Relaxed structures: Ge9Si7

In Ge9Si7, one Ge atom in 18 (site 8 of 9) was replaced by Al, As or In. All runs used one cell of 32 atoms, in which the atoms and the lattice relaxed.

Al substituting for Ge (site 8 of 9) in Ge9Si7 (Cm), 1 in 18, relaxed in r2SCAN:
32
Lattice="6.5358 1.9585 0.005 -0.0014 7.8385 0.0003 4.1698 -1.9599 13.4976" pbc="T T T"
Si 0.011 0.009 0.002
Si 0.016 3.91 0.025
Ge 2.372 3.928 0.448
Ge 2.372 7.829 0.44
Si 2.951 1.965 1.693
Si 2.955 5.872 1.711
Ge 5.331 1.958 2.089
Ge 5.328 5.878 2.099
Si 5.933 3.915 3.352
Si 5.927 7.84 3.356
Ge 1.761 1.943 3.771
Ge 1.754 5.894 3.78
Ge 2.356 0.001 5.121
Ge 2.36 3.917 5.076
Ge 4.778 3.916 5.452
Ge 4.779 7.84 5.461
Ge 5.39 1.962 6.79
Ge 5.394 5.875 6.781
Si 7.748 1.963 7.233
Si 7.759 5.873 7.188
Si 8.306 3.934 8.445
Si 8.298 7.821 8.428
Ge 4.143 1.956 8.904
Ge 4.125 5.884 8.882
Si 4.786 3.934 10.135
Si 4.802 -0.013 10.15
Si 7.124 -0.015 10.458
Si 7.108 3.934 10.468
Al 7.737 1.959 11.799
Ge 7.726 5.878 11.773
Ge 10.162 1.964 12.242
Ge 10.15 5.872 12.246

Al substituting for Ge (site 8 of 9) in Ge9Si7 (Cm), 1 in 18, relaxed in PBEsol (doubtful: it relaxed to a cell whose proportions differ from the given one's by over 8%):
32
Lattice="6.5322 1.9563 0.0024 -0.0005 7.8266 -0.0003 4.1622 -1.9574 13.4849" pbc="T T T"
Si 0.01 0.009 0.002
Si 0.016 3.903 0.026
Ge 2.369 3.923 0.443
Ge 2.371 7.817 0.435
Si 2.947 1.962 1.688
Si 2.951 5.864 1.708
Ge 5.324 1.955 2.082
Ge 5.322 5.869 2.092
Si 5.928 3.909 3.345
Si 5.921 7.828 3.348
Ge 1.758 1.937 3.764
Ge 1.749 5.887 3.774
Ge 2.352 0.001 5.122
Ge 2.357 3.91 5.068
Ge 4.775 3.91 5.443
Ge 4.776 7.828 5.453
Ge 5.387 1.96 6.788
Ge 5.393 5.866 6.778
Si 7.742 1.962 7.23
Si 7.757 5.863 7.178
Si 8.3 3.93 8.438
Si 8.292 7.808 8.417
Ge 4.139 1.952 8.9
Ge 4.12 5.876 8.874
Si 4.8 -0.014 10.144
Si 4.782 3.929 10.127
Si 7.119 -0.016 10.444
Si 7.101 3.929 10.455
Al 7.727 1.956 11.781
Ge 7.718 5.869 11.758
Ge 10.15 1.961 12.226
Ge 10.141 5.862 12.232

As substituting for Ge (site 8 of 9) in Ge9Si7 (Cm), 1 in 18, relaxed in r2SCAN:
32
Lattice="6.5139 1.9808 -0.0174 -0.0007 7.9258 0.0022 4.1087 -1.9781 13.3359" pbc="T T T"
Si 6.483 9.895 -0.011
Ge 2.331 7.932 0.418
Ge 2.308 3.958 0.457
Si 2.943 1.972 1.649
Si 2.938 5.954 1.643
Ge 5.303 1.982 2.068
Ge 5.304 5.944 2.067
Si 5.897 3.963 3.294
Si 5.899 7.926 3.294
Ge 1.738 1.989 3.727
Ge 1.739 5.94 3.726
Ge 2.341 0 5.025
Ge 2.339 3.965 5.038
Ge 4.759 3.965 5.394
Ge 4.76 7.926 5.395
Ge 5.367 1.984 6.677
Ge 5.364 5.945 6.684
Si 7.718 1.983 7.128
Si 7.711 5.947 7.144
Si 8.265 3.96 8.328
Si 8.262 7.933 8.331
Ge 4.122 1.988 8.787
Ge 4.124 5.942 8.796
Si 4.74 0.006 9.989
Si 4.743 3.962 10.008
Si 7.063 -0.04 10.359
Si 7.066 4.008 10.356
As 7.638 1.983 11.593
Ge 7.652 5.947 11.624
Ge 10.107 1.978 12.076
Ge 10.062 5.952 12.067
Si 10.577 3.976 13.31

As substituting for Ge (site 8 of 9) in Ge9Si7 (Cm), 1 in 18, relaxed in PBEsol (doubtful: it relaxed to a cell whose proportions differ from the given one's by over 8%):
32
Lattice="6.5039 1.9804 -0.0202 -0.0002 7.9226 0.0021 4.0963 -1.9771 13.3172" pbc="T T T"
Si 6.47 1.968 -0.015
Ge 2.326 7.93 0.414
Ge 2.303 3.955 0.452
Si 2.936 1.971 1.645
Si 2.931 5.952 1.636
Ge 5.293 1.981 2.065
Ge 5.294 5.942 2.063
Si 5.885 3.962 3.286
Si 5.888 7.923 3.286
Ge 1.733 1.991 3.721
Ge 1.735 5.935 3.719
Ge 2.334 0 5.015
Ge 2.333 3.964 5.035
Ge 4.752 3.964 5.386
Ge 4.753 7.923 5.386
Ge 5.359 1.983 6.667
Ge 5.354 5.943 6.675
Si 7.707 1.981 7.117
Si 7.699 5.946 7.139
Si 8.249 3.957 8.312
Si 8.248 7.932 8.318
Ge 4.111 1.988 8.774
Ge 4.117 5.939 8.787
Si 4.728 0.007 9.975
Si 4.732 3.958 9.994
Si 7.048 -0.036 10.341
Si 7.053 4.004 10.336
As 7.621 1.983 11.573
Ge 7.635 5.944 11.603
Ge 10.043 5.95 12.047
Ge 10.085 1.977 12.057
Si 10.55 3.975 13.289

In substituting for Ge (site 8 of 9) in Ge9Si7 (Cm), 1 in 18, relaxed in r2SCAN:
32
Lattice="6.5584 1.9643 0.0082 -0.0011 7.861 0.0011 4.1903 -1.9641 13.5511" pbc="T T T"
Si 0.019 3.933 0.048
Si 0.028 7.856 0.018
Ge 2.39 7.844 0.457
Ge 2.349 3.95 0.561
Si 2.965 1.956 1.723
Si 2.974 5.907 1.76
Ge 5.353 1.964 2.107
Ge 5.349 5.895 2.128
Si 5.961 3.923 3.373
Si 5.95 7.866 3.38
Ge 1.769 1.934 3.797
Ge 1.757 5.927 3.816
Ge 2.371 3.926 5.071
Ge 2.363 0.004 5.162
Ge 4.792 3.927 5.472
Ge 4.795 7.864 5.49
Ge 5.403 1.972 6.81
Ge 5.411 5.889 6.798
Si 7.788 5.885 7.18
Si 7.763 1.974 7.269
Si 8.325 7.83 8.421
Si 8.34 3.96 8.457
Ge 4.16 1.964 8.937
Ge 4.122 5.901 8.9
Si 4.818 -0.024 10.166
Si 4.785 3.958 10.159
Si 7.137 -0.093 10.43
Si 7.108 4.026 10.45
In 7.768 1.965 11.847
Ge 7.767 5.896 11.835
Ge 10.313 1.97 12.318
Ge 10.203 5.891 12.298

In substituting for Ge (site 8 of 9) in Ge9Si7 (Cm), 1 in 18, relaxed in PBEsol (doubtful: it relaxed to a cell whose proportions differ from the given one's by over 8%):
32
Lattice="6.5506 1.9617 0.0075 -0.0011 7.8505 0.0012 4.1837 -1.9612 13.5345" pbc="T T T"
Si 0.017 3.928 0.048
Si 0.025 7.845 0.018
Ge 2.386 7.833 0.453
Ge 2.347 3.946 0.555
Si 2.959 1.952 1.717
Si 2.97 5.901 1.758
Ge 5.343 1.962 2.101
Ge 5.342 5.887 2.124
Si 5.953 3.917 3.366
Si 5.941 7.856 3.373
Ge 1.767 1.928 3.79
Ge 1.752 5.923 3.812
Ge 2.368 3.92 5.061
Ge 2.36 0.005 5.164
Ge 4.787 3.923 5.463
Ge 4.791 7.852 5.484
Ge 5.396 1.97 6.806
Ge 5.408 5.88 6.794
Si 7.783 5.875 7.17
Si 7.753 1.973 7.268
Si 8.332 3.956 8.449
Si 8.314 7.818 8.408
Ge 4.155 1.961 8.93
Ge 4.115 5.895 8.89
Si 4.78 3.954 10.148
Si 4.813 -0.024 10.155
Si 7.13 -0.091 10.416
Si 7.099 4.02 10.438
In 7.754 1.962 11.826
Ge 7.757 5.888 11.819
Ge 10.294 1.968 12.301
Ge 10.189 5.883 12.282
